Relaxed structures: K3HWOS4

In K3HWOS4, one S atom in 16 (site 2 of 3) was replaced by P, Se or I. All runs used one cell of 40 atoms, in which the atoms and the lattice relaxed.

K3HWOS4 (Pmn21), relaxed in HSE06:
{"group": "Pmn2_1", "cell": {"a": 9.697, "b": 6.471, "c": 8.242}, "sites": [["H", "2a", 0, 0.5929, 0.8285], ["K", "2a", 0, 0.0009, 0.9997], ["K", "4b", 0.2278, 0.6067, 0.254], ["O", "2a", 0, 0.8748, 0.3202], ["S", "2a", 0, 0.3374, 0.4742], ["S", "2a", 0, 0.4974, 0.9735], ["S", "4b", 0.1849, 0.9063, 0.6443], ["W", "2a", 0, 0.9997, 0.507]]}

K3HWOS4 (Pmn21), relaxed in PBEsol:
{"group": "Pmn2_1", "cell": {"a": 9.52, "b": 6.339, "c": 8.068}, "sites": [["H", "2a", 0, 0.5969, 0.821], ["K", "2a", 0, 0.0019, 0.9981], ["K", "4b", 0.228, 0.6082, 0.2538], ["O", "2a", 0, 0.8705, 0.3158], ["S", "2a", 0, 0.3431, 0.4787], ["S", "2a", 0, 0.4985, 0.9712], ["S", "4b", 0.1882, 0.8994, 0.6493], ["W", "2a", 0, 0.9973, 0.5089]]}

P substituting for S (site 2 of 3) in K3HWOS4 (Pmn21), 1 in 16, spin-polarized, relaxed in HSE06:
40
Lattice="0 6.5419 8.3318 0 -6.474 8.2786 9.6651 -6.508 -0.0266" pbc="T T T"
K 2.19 -2.492 2.207
H 4.824 -3.843 2.718
O 0 -0.767 2.666
S 4.832 -3.226 3.914
S 0 2.218 3.931
W 0 0.035 4.206
S 7.867 -7.095 5.298
S 1.798 -0.587 5.325
K 7.034 -3.952 6.173
K 2.631 2.556 6.199
K 2.638 -3.937 6.266
O 4.829 -5.668 6.783
O 4.836 0.84 6.81
H 0 -2.631 6.878
H 0 3.924 6.887
S 4.805 -8.66 8.063
S 0 -3.251 8.073
S 4.86 -2.152 8.09
P 0 3.224 8.134
K 0 -6.451 8.275
W 4.831 -6.473 8.326
K 0 -0.043 8.288
W 4.835 0.035 8.353
S 6.631 -5.872 9.449
S 3.051 -5.845 9.468
S 3.034 0.636 9.476
S 6.614 0.663 9.495
K 7.462 -9.019 10.367
K 2.203 -2.511 10.394
K 7.475 -2.458 10.512
H 4.841 -3.809 11.024
O 0 -0.754 10.978
S 4.833 -3.192 12.22
S 0 2.237 12.29
K 4.863 -6.463 12.425
W 0 0.046 12.523
K 4.803 0.045 12.451
S 7.877 -7.077 13.63
S 1.788 -0.569 13.657
K 7.027 -3.903 14.571

P substituting for S (site 2 of 3) in K3HWOS4 (Pmn21), 1 in 16, spin-polarized, relaxed in PBEsol:
40
Lattice="0 6.4084 8.1471 0 -6.3333 8.0883 9.4876 -6.3708 -0.0294" pbc="T T T"
K 2.16 -2.439 2.14
H 4.746 -3.782 2.591
O 0 -0.786 2.569
S 4.748 -3.163 3.805
S 0 2.201 3.87
W 0 0.013 4.128
S 7.689 -6.993 5.217
S 1.798 -0.622 5.246
K 6.907 -3.875 6.036
K 2.585 -3.853 6.116
K 2.58 2.496 6.065
O 4.737 -5.514 6.588
O 4.751 0.857 6.618
H 0 -2.549 6.66
H 0 3.854 6.652
S 4.725 -8.503 7.919
S 0 -3.176 7.87
S 4.763 -2.132 7.948
P 0 3.168 7.926
K 0 -6.301 8.08
K 0 -0.041 8.085
W 4.747 -6.308 8.153
W 4.741 0.063 8.182
S 2.971 -5.667 9.299
S 6.55 -5.679 9.265
S 2.937 0.692 9.294
S 6.517 0.703 9.328
K 7.327 -8.812 10.128
K 2.16 -2.441 10.157
K 7.328 -2.402 10.258
H 4.742 -3.744 10.708
O 0 -0.766 10.698
S 4.739 -3.125 11.923
K 4.776 -6.325 12.128
S 0 2.229 12.051
K 4.712 0.045 12.158
W 0 0.032 12.262
S 7.707 -6.973 13.374
S 1.78 -0.603 13.404
K 6.903 -3.816 14.234

P substituting for S (site 2 of 3) in K3HWOS4 (Pmn21), 1 in 16, spin-polarized, relaxed in r2SCAN:
40
Lattice="0 6.4705 8.2152 0 -6.4128 8.1702 9.5859 -6.4417 -0.0225" pbc="T T T"
K 2.179 -2.473 2.169
O 0 -0.801 2.612
H 4.787 -3.793 2.655
S 4.797 -3.191 3.86
S 0 2.202 3.863
W 0 0.015 4.156
S 7.783 -7.048 5.255
S 1.803 -0.606 5.278
K 6.979 -3.915 6.105
K 2.607 2.527 6.128
K 2.613 -3.899 6.182
O 4.789 -5.582 6.675
O 4.797 0.859 6.698
H 0 3.834 6.741
H 0 -2.623 6.76
S 4.772 -8.587 7.961
S 0 -3.232 7.961
S 4.814 -2.145 7.983
P 0 3.177 8.01
K 0 -6.396 8.168
W 4.793 -6.393 8.226
K 0 -0.063 8.172
W 4.793 0.048 8.248
S 6.597 -5.781 9.348
S 3.007 -5.766 9.368
S 2.989 0.661 9.37
S 6.579 0.676 9.391
K 7.402 -8.925 10.239
K 2.184 -2.483 10.261
K 7.406 -2.444 10.362
H 4.798 -3.764 10.848
O 0 -0.782 10.808
S 4.789 -3.162 12.052
S 0 2.223 12.124
K 4.817 -6.396 12.259
K 4.768 0.046 12.282
W 0 0.027 12.36
S 7.794 -7.034 13.474
S 1.792 -0.593 13.497
K 6.973 -3.87 14.375

Se substituting for S (site 2 of 3) in K3HWOS4 (Pmn21), 1 in 16, relaxed in HSE06:
40
Lattice="0 6.5094 8.256 0 -6.5043 8.252 9.7243 -6.5069 -0.002" pbc="T T T"
K 2.246 -2.515 2.154
O 0 -0.797 2.637
H 4.867 -3.86 2.723
S 4.867 -3.236 3.916
S 0 2.193 3.906
W 0 0.009 4.177
S 7.928 -7.112 5.3
S 1.797 -0.605 5.302
K 2.655 -3.956 6.233
K 7.043 -3.965 6.212
K 2.682 2.542 6.214
O 4.862 -5.702 6.771
H 0 -2.68 6.827
O 4.862 0.805 6.773
H 0 3.904 6.764
S 4.861 -8.696 8.047
S 0 -3.279 8.032
S 4.863 -2.189 8.049
Se 0 3.215 8.063
K 0 -0.064 8.23
K 0 -6.468 8.255
W 4.864 -6.51 8.312
W 4.86 -0.003 8.314
S 3.074 -5.896 9.447
S 6.658 -5.907 9.441
S 3.066 0.6 9.443
S 6.65 0.611 9.449
K 7.51 -9.057 10.357
K 2.214 -2.551 10.359
K 7.479 -2.513 10.408
O 0 -0.801 10.887
H 4.858 -3.857 10.977
S 4.857 -3.233 12.17
S 0 2.203 12.151
K 4.876 -6.51 12.379
W 0 0.018 12.423
K 4.848 -0.003 12.381
S 7.933 -7.093 13.556
S 1.791 -0.587 13.558
K 7.069 -3.954 14.487

Se substituting for S (site 2 of 3) in K3HWOS4 (Pmn21), 1 in 16, relaxed in PBEsol:
40
Lattice="0 6.3687 8.0815 0 -6.3649 8.0785 9.547 -6.3668 -0.0015" pbc="T T T"
K 2.207 -2.454 2.107
O 0 -0.809 2.545
H 4.78 -3.799 2.603
S 4.781 -3.173 3.814
S 0 2.18 3.861
W 0 -0.012 4.106
S 7.75 -7.01 5.226
S 1.797 -0.643 5.227
K 2.604 -3.879 6.098
K 6.918 -3.888 6.077
K 2.629 2.479 6.078
O 4.771 -5.55 6.592
H 0 -2.603 6.62
O 4.776 0.816 6.594
H 0 3.844 6.564
S 0 -3.205 7.842
S 4.774 -8.543 7.918
S 4.773 -2.176 7.919
Se 0 3.15 7.879
K 0 -0.06 8.046
K 0 -6.324 8.071
W 4.776 -6.349 8.154
W 4.771 0.018 8.156
S 2.987 -5.72 9.289
S 6.571 -5.726 9.278
S 2.976 0.641 9.28
S 6.56 0.647 9.29
K 7.372 -8.854 10.136
K 2.175 -2.487 10.137
K 7.339 -2.452 10.187
O 0 -0.817 10.623
H 4.767 -3.797 10.683
S 4.766 -3.172 11.894
S 0 2.188 11.932
K 4.788 -6.376 12.106
K 4.759 -0.009 12.108
W 0 -0.005 12.178
S 7.758 -6.994 13.312
S 1.789 -0.628 13.313
K 6.943 -3.877 14.178

Se substituting for S (site 2 of 3) in K3HWOS4 (Pmn21), 1 in 16, relaxed in r2SCAN:
40
Lattice="0 6.4383 8.1522 0 -6.4381 8.152 9.6427 -6.4382 -0.0001" pbc="T T T"
K 2.229 -2.49 2.13
O 0 -0.826 2.59
H 4.825 -3.807 2.66
S 4.828 -3.2 3.862
S 0 2.18 3.853
W 0 -0.009 4.135
S 7.841 -7.062 5.262
S 1.802 -0.624 5.262
K 6.987 -3.926 6.136
K 2.656 2.512 6.137
K 2.63 -3.918 6.158
O 4.818 -5.611 6.669
H 0 -2.663 6.716
O 4.824 0.827 6.669
H 0 3.84 6.651
S 4.82 -8.618 7.949
S 0 -3.251 7.927
S 4.823 -2.18 7.949
Se 0 3.175 7.961
K 0 -0.071 8.131
K 0 -6.409 8.156
W 4.822 -6.427 8.217
W 4.821 0.012 8.217
S 6.623 -5.819 9.345
S 3.02 0.619 9.345
S 3.028 -5.81 9.354
S 6.615 0.629 9.354
K 7.446 -8.961 10.232
K 2.197 -2.523 10.232
K 7.414 -2.489 10.282
O 0 -0.831 10.736
H 4.818 -3.807 10.812
S 4.814 -3.2 12.014
S 0 2.188 12.001
K 4.833 -6.438 12.227
K 4.809 0 12.227
W 0 -0.003 12.278
S 7.846 -7.049 13.413
S 1.797 -0.611 13.413
K 7.013 -3.918 14.31

I substituting for S (site 2 of 3) in K3HWOS4 (Pmn21), 1 in 16, spin-polarized, relaxed in HSE06:
40
Lattice="-0.059 6.564 8.3092 0.0535 -6.5761 8.3192 9.7944 -6.6542 0.0019" pbc="T T T"
K 9.659 -6.524 0.061
K 2.193 -2.534 2.343
O 9.725 -7.458 2.67
H 4.787 -4.017 2.756
S 4.832 -3.373 3.937
S -0.013 2.189 3.915
W 9.761 -6.645 4.206
K 4.957 -0.117 4.174
S 1.777 -0.633 5.298
S 7.975 -7.221 5.367
K 7.047 -3.974 6.159
K 2.671 -4.034 6.344
K 2.79 2.326 6.257
O 4.903 -5.802 6.832
H 9.81 -9.457 6.879
O 4.891 0.675 6.876
I 0.044 3.27 8.046
S 9.791 -9.969 8.123
S 4.901 -8.817 8.056
S 4.874 -2.317 8.171
K 9.729 -6.801 8.284
W 4.894 -6.635 8.361
W 4.86 -0.128 8.421
S 3.088 -6.042 9.483
S 6.676 -6.05 9.521
S 3.038 0.481 9.5
S 6.609 0.501 9.61
K 7.535 -9.244 10.433
K 2.185 -2.613 10.45
K 7.499 -2.691 10.584
O 9.675 -7.458 10.908
H 4.806 -3.996 11.095
S 4.853 -3.366 12.284
W 9.639 -6.592 12.42
S 9.73 -4.365 12.363
K 4.863 -0.118 12.523
S 1.704 -0.638 13.637
S 7.967 -7.268 13.753
H 1.227 -1.615 14.459
K 7.118 -4.133 14.581

I substituting for S (site 2 of 3) in K3HWOS4 (Pmn21), 1 in 16, spin-polarized, relaxed in PBEsol:
40
Lattice="-0.0508 6.4066 8.1174 0.0488 -6.4457 8.1488 9.5982 -6.5006 0.0147" pbc="T T T"
K 2.179 -2.482 2.267
O 9.541 -7.328 2.577
H 4.705 -3.964 2.642
S 4.748 -3.307 3.836
S -0.012 2.162 3.867
W 9.565 -6.528 4.136
K 4.87 -0.12 4.072
S 1.77 -0.685 5.223
S 7.77 -7.124 5.281
K 6.897 -3.93 6.027
K 2.714 2.279 6.076
K 2.611 -3.961 6.191
H 9.617 -9.245 6.665
O 4.79 -5.652 6.66
O 4.804 0.688 6.678
S 9.593 -9.743 7.933
S 4.779 -8.665 7.942
I 0.031 3.189 7.859
S 4.777 -2.297 8.029
K 9.548 -6.652 8.092
K 9.526 -12.804 8.208
W 4.792 -6.474 8.212
W 4.768 -0.1 8.248
S 6.59 -5.878 9.348
S 2.947 0.534 9.325
S 3.005 -5.852 9.354
S 6.515 0.542 9.438
K 7.391 -9.038 10.222
K 2.14 -2.552 10.218
K 7.329 -2.618 10.344
O 9.513 -7.326 10.651
H 4.692 -3.959 10.789
S 4.75 -3.317 11.99
S 9.54 -4.243 12.115
W 9.493 -6.466 12.183
K 4.727 -0.137 12.232
S 1.689 -0.714 13.416
S 7.821 -7.169 13.499
K 6.97 -4.049 14.267
H 1.177 -1.67 14.304

I substituting for S (site 2 of 3) in K3HWOS4 (Pmn21), 1 in 16, spin-polarized, relaxed in r2SCAN:
40
Lattice="-0.0462 6.4886 8.201 0.0444 -6.5037 8.2134 9.7005 -6.564 0.0052" pbc="T T T"
K 2.189 -2.51 2.292
O 9.643 -7.393 2.615
H 4.749 -3.946 2.685
S 4.794 -3.324 3.879
S -0.011 2.172 3.872
K 4.9 -0.097 4.116
W 9.668 -6.579 4.162
S 7.87 -7.166 5.311
S 1.778 -0.661 5.261
K 6.969 -3.955 6.091
K 2.748 2.314 6.159
K 2.634 -3.98 6.254
O 4.839 -5.704 6.725
H 9.704 -9.344 6.764
O 4.851 0.706 6.756
I 0.028 3.22 7.949
S 9.688 -9.844 8.015
S 4.828 -8.729 7.965
S 4.832 -2.293 8.067
K 9.646 -6.719 8.173
K 9.627 -12.945 8.268
W 4.835 -6.539 8.264
W 4.822 -0.097 8.312
S 6.632 -5.95 9.41
S 3.035 -5.931 9.398
S 2.998 0.523 9.394
S 6.579 0.538 9.496
K 7.467 -9.124 10.317
K 2.164 -2.576 10.314
K 7.421 -2.632 10.447
O 9.615 -7.395 10.761
H 4.77 -3.933 10.914
S 4.801 -3.319 12.113
S 9.647 -4.292 12.208
W 9.574 -6.521 12.279
K 4.803 -0.099 12.348
S 1.718 -0.657 13.506
S 7.881 -7.198 13.589
H 1.248 -1.638 14.339
K 7.042 -4.066 14.405
